Tetragonal Hf2NS from first principles

Hf2NS was modelled from Zr2NS (P4/mmm; itself made from ZrN by substitution) by replacing Zr by Hf.

Structure relaxed by PBE in the program Quantum ESPRESSO. Relaxed separately: the machine-learned potential PET-OMAD-S and MS2 (VASP).

Computing times, on virtual CPUs of a shared server
Method | k-points | One run
PBE (Quantum ESPRESSO) | 11×11×8 | 5.8 min on 1 CPU
MS2 (VASP) | 11×11×8 | not given
PET-OMAD-S | n/a | under 1 s on 1 CPU
One run is the wall time to compute the 4-atom cell from scratch, at fixed geometry with those k-points, plus any analysis of its bands, orbitals and charges, which differs between methods.

A machine-learned potential finds that this structure, once disturbed, distorts and gains at least 153 meV per atom. The density of states is a broadened average over interpolated bands, and can be 20% or more from the value at the Fermi level itself. The formation energy's elemental references include the S8 molecule. The Fermi velocity is from interpolated bands, which at times puts it 10 to 20% too low.

Property | PBE | PET-OMAD-S | MS2
Formation energy (eV/atom) | −1.083 | −1.308 | n/a
Volume per atom (Å³) | 14.54 | 14.06 | 14.10
Bulk modulus (GPa) | n/a | 188 | n/a
Density of states at E_F (states/eV per atom) | 0.51 | n/a | 0.48
Mean Fermi velocity (10⁵ m/s) | 8.1 | n/a | 8.5

It has no band gap in PBE, and the states at the Fermi level are mainly Hf d.

At 0 K, PET-OMAD-S finds it unstable, with imaginary vibration at the zone centre (down to 58i cm⁻¹).

data_Hf2NS
_symmetry_space_group_name_H-M 'P4/mmm'
_symmetry_Int_Tables_number 123
_cell_length_a 3.448
_cell_length_b 3.448
_cell_length_c 4.892
_cell_angle_alpha 90
_cell_angle_beta 90
_cell_angle_gamma 90
loop_
_atom_site_label
_atom_site_fract_x
_atom_site_fract_y
_atom_site_fract_z
N1 0.5 0.5 0.5
S1 0 0 0
Hf1 0 0 0.5
Hf2 0.5 0.5 0